Zr4Co3NiSi4 (I-42m)

This crystal was derived from Hf4Co3NiSi4 (I-42m; itself made from CoSi2 by substitution) by replacing Hf by Zr.

How was it computed?
r2SCAN: meta-GGA DFT (VASP), gave the structure
PBEsol: plane-wave DFT (GPAW), relaxed for itself
MACE-MPA-0: machine-learned potential, relaxed for itself

Computing times, on virtual CPUs of a shared Intel Xeon server
Method | k-points | One run
r2SCAN (VASP) | 8×8×8 | not given
r2SCAN (GPAW) | 8×8×8 | 31 min on 8 CPUs
PBEsol (GPAW) | 8×8×8 | 9.6 min on 8 CPUs
MACE-MPA-0 | n/a | under 1 s on 1 CPU
PBEsol+DMFT (w2dynamics) | 6×6×6 | not given
One run is the wall time to compute the 12-atom cell from scratch, at fixed geometry with those k-points, plus any analysis of its bands, orbitals and charges, which differs between methods. DMFT's k-points and times are for primitive cells, which can have fewer atoms, and one run covers its bands and all the iterations of its loop.

r2SCAN tends to overstate a metal's moments. The spins were started parallel, and another order may lie lower.

Where are the atoms?
data_Zr4Co3NiSi4
_symmetry_space_group_name_H-M 'I-42m'
_symmetry_Int_Tables_number 121
_cell_length_a 5.806
_cell_length_b 5.806
_cell_length_c 11.599
_cell_angle_alpha 90
_cell_angle_beta 90
_cell_angle_gamma 90
loop_
_atom_site_label
_atom_site_fract_x
_atom_site_fract_y
_atom_site_fract_z
Si1 0.2546 0.2546 0.1277
Co1 0 0.5 0.25
Co2 0 0 0.5
Ni1 0 0 0
Zr1 0.2509 0.2509 0.3758

What does the calculation predict?
Formation energy (eV/atom): r2SCAN gives −0.641, PBEsol gives −0.695, MACE-MPA-0 gives −0.670
Spin moment per atom (μB): r2SCAN gives 0.25, PBEsol gives 0.21
Volume per atom (Å³): r2SCAN gives 16.29, PBEsol gives 15.90, MACE-MPA-0 gives 16.34
Bulk modulus (GPa): MACE-MPA-0 gives 170

It has no band gap in r2SCAN, and the states at the Fermi level are mainly Co d and Zr d. LDA in the program VASP disagrees on the spin moment per atom, giving 0.03 μB. Dynamical mean-field theory (PBEsol+DMFT in w2dynamics; U = 7.3 eV and J = 0.88 eV on Co d) describes the paramagnet at 600 K. Such results depend on U and J. The paramagnet is a Fermi liquid. It has a mass enhancement of 1.3 and no large unscreened d moment.

What is known of its stability?
At 0 K, MACE-MPA-0 finds no imaginary vibration at the zone centre.